Relaxed structures: Zr7TiN8

One point defect at a time was put into Zr7TiN8: N vacancy (site 3 of 4); Zr vacancy (site 2 of 3); H interstitial. The perfect cell has 32 atoms. Its lattice was held, and the atoms relaxed.

Zr7TiN8 (P4/mmm), relaxed in r2SCAN:
{"group": "P4/mmm", "cell": {"a": 6.434, "c": 4.554}, "sites": [["N", "1b", 0, 0, 0.5], ["N", "1d", 0.5, 0.5, 0.5], ["N", "2e", 0, 0.5, 0.5], ["N", "4j", 0.2453, 0.2453, 0], ["Ti", "1a", 0, 0, 0], ["Zr", "1c", 0.5, 0.5, 0], ["Zr", "2f", 0, 0.5, 0], ["Zr", "4k", 0.2469, 0.2469, 0.5]]}

Zr7TiN8 (P4/mmm), relaxed in PBEsol:
{"group": "P4/mmm", "cell": {"a": 6.385, "c": 4.522}, "sites": [["N", "1b", 0, 0, 0.5], ["N", "1d", 0.5, 0.5, 0.5], ["N", "2e", 0, 0.5, 0.5], ["N", "4j", 0.2447, 0.2447, 0], ["Ti", "1a", 0, 0, 0], ["Zr", "1c", 0.5, 0.5, 0], ["Zr", "2f", 0, 0.5, 0], ["Zr", "4k", 0.2473, 0.2473, 0.5]]}

Zr7TiN8 (P4/mmm), relaxed in r2SCAN+SOC:
{"group": "P4/mmm", "cell": {"a": 6.434, "c": 4.554}, "sites": [["N", "1b", 0, 0, 0.5], ["N", "1d", 0.5, 0.5, 0.5], ["N", "2e", 0, 0.5, 0.5], ["N", "4j", 0.2453, 0.2453, 0], ["Ti", "1a", 0, 0, 0], ["Zr", "1c", 0.5, 0.5, 0], ["Zr", "2f", 0, 0.5, 0], ["Zr", "4k", 0.2469, 0.2469, 0.5]]}

A neutral N vacancy (site 3 of 4) in Zr7TiN8 (P4/mmm), 32-atom cell, relaxed in r2SCAN:
{"group": "I4/mmm", "cell": {"a": 9.099, "c": 9.108}, "sites": [["N", "2b", 0, 0, 0.5], ["N", "4c", 0, 0.5, 0], ["N", "8h", 0.2498, 0.2498, 0.5], ["N", "16n", 0, 0.2457, 0.2513], ["Ti", "4e", 0, 0, 0.2619], ["Zr", "4d", 0, 0.5, 0.25], ["Zr", "8f", 0.25, 0.25, 0.25], ["Zr", "8i", 0, 0.2494, 0], ["Zr", "8j", 0, 0.2485, 0.5]]}

A neutral N vacancy (site 3 of 4) in Zr7TiN8 (P4/mmm), 32-atom cell, relaxed in PBEsol:
{"group": "I4/mmm", "cell": {"a": 9.03, "c": 9.043}, "sites": [["N", "2b", 0, 0, 0.5], ["N", "4c", 0, 0.5, 0], ["N", "8h", 0.2492, 0.2492, 0], ["N", "16n", 0, 0.2438, 0.2501], ["Ti", "4e", 0, 0, 0.2671], ["Zr", "4d", 0, 0.5, 0.25], ["Zr", "8f", 0.25, 0.25, 0.25], ["Zr", "8i", 0, 0.2532, 0], ["Zr", "8j", 0, 0.2488, 0.5]]}

A neutral N vacancy (site 3 of 4) in Zr7TiN8 (P4/mmm), 32-atom cell, relaxed in r2SCAN+SOC:
{"group": "I4/mmm", "cell": {"a": 9.099, "c": 9.107}, "sites": [["N", "2b", 0, 0, 0.5], ["N", "4c", 0, 0.5, 0], ["N", "8h", 0.2498, 0.2498, 0.5], ["N", "16n", 0, 0.2457, 0.2513], ["Ti", "4e", 0, 0, 0.2619], ["Zr", "4d", 0, 0.5, 0.25], ["Zr", "8f", 0.25, 0.25, 0.25], ["Zr", "8i", 0, 0.2493, 0], ["Zr", "8j", 0, 0.2485, 0.5]]}

A neutral Zr vacancy (site 2 of 3) in Zr7TiN8 (P4/mmm), 32-atom cell, relaxed in r2SCAN:
{"group": "Fmmm", "cell": {"a": 9.108, "b": 12.867, "c": 12.867}, "sites": [["N", "8d", 0.25, 0, 0.25], ["N", "8e", 0.25, 0.25, 0], ["N", "8f", 0.25, 0.25, 0.25], ["N", "8g", 0.2422, 0, 0.5], ["N", "16m", 0, 0.1234, 0.3738], ["N", "16m", 0, 0.1251, 0.1306], ["Ti", "8i", 0, 0, 0.2434], ["Zr", "4b", 0, 0, 0.5], ["Zr", "8c", 0, 0.25, 0.25], ["Zr", "8h", 0, 0.2437, 0], ["Zr", "32p", 0.2448, 0.1213, 0.1247]]}

A neutral Zr vacancy (site 2 of 3) in Zr7TiN8 (P4/mmm), 32-atom cell, relaxed in PBEsol:
{"group": "Fmmm", "cell": {"a": 9.043, "b": 12.77, "c": 12.77}, "sites": [["N", "8d", 0.25, 0, 0.25], ["N", "8e", 0.25, 0.25, 0], ["N", "8f", 0.25, 0.25, 0.25], ["N", "8g", 0.2435, 0, 0.5], ["N", "16m", 0, 0.1231, 0.3734], ["N", "16m", 0, 0.1241, 0.1303], ["Ti", "8i", 0, 0, 0.2443], ["Zr", "4b", 0, 0, 0.5], ["Zr", "8c", 0, 0.25, 0.25], ["Zr", "8h", 0, 0.2442, 0], ["Zr", "32p", 0.2454, 0.1217, 0.1246]]}

A neutral Zr vacancy (site 2 of 3) in Zr7TiN8 (P4/mmm), 32-atom cell, relaxed in r2SCAN+SOC:
{"group": "Fmmm", "cell": {"a": 9.107, "b": 12.867, "c": 12.867}, "sites": [["N", "8d", 0.25, 0, 0.25], ["N", "8e", 0.25, 0.25, 0], ["N", "8f", 0.25, 0.25, 0.25], ["N", "8g", 0.2422, 0, 0.5], ["N", "16m", 0, 0.1234, 0.3738], ["N", "16m", 0, 0.1251, 0.1306], ["Ti", "8i", 0, 0, 0.2434], ["Zr", "4b", 0, 0, 0.5], ["Zr", "8c", 0, 0.25, 0.25], ["Zr", "8h", 0, 0.2437, 0], ["Zr", "32p", 0.2448, 0.1213, 0.1247]]}

A neutral H interstitial in Zr7TiN8 (P4/mmm), 32-atom cell, relaxed in r2SCAN:
33
Lattice="6.4336 0 4.5538 0 6.4336 4.5538 -6.4336 0 4.5538" pbc="T T T"
N 0.006 0.02 2.266
Zr -1.599 1.586 2.283
N -0.1 3.217 2.348
Ti 0.003 0.016 4.546
Zr 3.217 0.007 4.548
N -4.884 1.45 4.483
N 1.581 1.596 4.536
Ti 0.003 6.417 4.546
N -1.592 1.583 4.559
Zr -3.237 3.217 4.571
Zr -0.012 3.217 4.566
Zr 3.224 3.217 4.567
N -3.224 0.017 6.825
Zr -4.845 1.616 6.813
Zr -1.578 1.587 6.838
Zr 1.588 1.576 6.822
N 0.011 3.217 6.849
N 3.207 3.217 6.847
Zr -1.578 4.846 6.838
Zr 1.588 4.857 6.822
N -3.224 6.417 6.825
N -3.101 3.217 6.919
N 1.549 4.984 9.037
N -1.562 1.588 9.114
Zr 0.033 3.217 9.124
N -4.853 4.838 9.09
N -1.562 4.846 9.114
N 4.842 4.85 9.113
Zr -3.217 6.426 9.102
H 1.629 3.217 10.228
Zr -1.599 4.847 11.391
Zr 1.589 4.818 11.366
N 0.006 6.414 11.374

A neutral H interstitial in Zr7TiN8 (P4/mmm), 32-atom cell, relaxed in PBEsol:
33
Lattice="6.3851 0 4.5216 0 6.3851 4.5216 -6.3851 0 4.5216" pbc="T T T"
N 0.006 0.018 2.251
Zr -1.589 1.577 2.267
N -0.089 3.193 2.325
Ti 0.001 0.016 4.514
Zr 3.192 0.009 4.516
N -4.847 1.449 4.459
N -1.577 1.568 4.527
N 1.564 1.577 4.505
Zr -3.205 3.193 4.534
Zr -0.01 3.193 4.533
Zr 3.199 3.193 4.534
N -1.577 4.817 4.527
Ti 0.001 6.369 4.514
N -3.199 0.016 6.777
Zr -4.807 1.601 6.767
Zr -1.568 1.577 6.789
Zr 1.579 1.568 6.774
N 0.01 3.193 6.8
N 3.183 3.193 6.798
Zr -1.568 4.808 6.789
Zr 1.579 4.817 6.774
N -3.199 6.369 6.777
N -3.09 3.193 6.86
N -1.547 1.571 9.048
N -4.821 4.808 9.027
N -1.547 4.815 9.048
N 1.538 4.936 8.98
Zr -3.193 6.376 9.037
Zr 0.026 3.193 9.057
H 1.615 3.193 10.157
Zr -1.589 4.808 11.311
Zr 1.579 4.784 11.289
N 0.006 6.367 11.295

A neutral H interstitial in Zr7TiN8 (P4/mmm), 32-atom cell, relaxed in r2SCAN+SOC:
33
Lattice="6.4337 0 4.5537 0 6.4337 4.5537 -6.4337 0 4.5537" pbc="T T T"
N 0.006 0.02 2.266
Zr -1.599 1.586 2.283
N -0.099 3.217 2.348
Ti 0.002 0.016 4.546
Zr 3.217 0.007 4.548
N -4.884 1.45 4.483
N 1.581 1.596 4.536
Ti 0.002 6.418 4.546
N -1.592 1.583 4.559
Zr -3.237 3.217 4.571
Zr -0.012 3.217 4.566
Zr 3.224 3.217 4.566
N -1.592 4.85 4.559
N -3.224 0.017 6.825
Zr -4.845 1.616 6.812
Zr -1.578 1.587 6.838
Zr 1.588 1.576 6.822
N 0.011 3.217 6.849
N 3.207 3.217 6.847
Zr -1.578 4.846 6.838
Zr 1.588 4.858 6.822
N -3.224 6.417 6.825
N -3.101 3.217 6.919
N 1.549 4.984 9.036
N -1.562 1.588 9.113
Zr 0.033 3.217 9.124
N -4.853 4.838 9.089
N -1.562 4.846 9.113
Zr -3.217 6.426 9.101
H 1.629 3.217 10.227
Zr -1.599 4.847 11.391
Zr 1.589 4.818 11.366
N 0.006 6.414 11.373
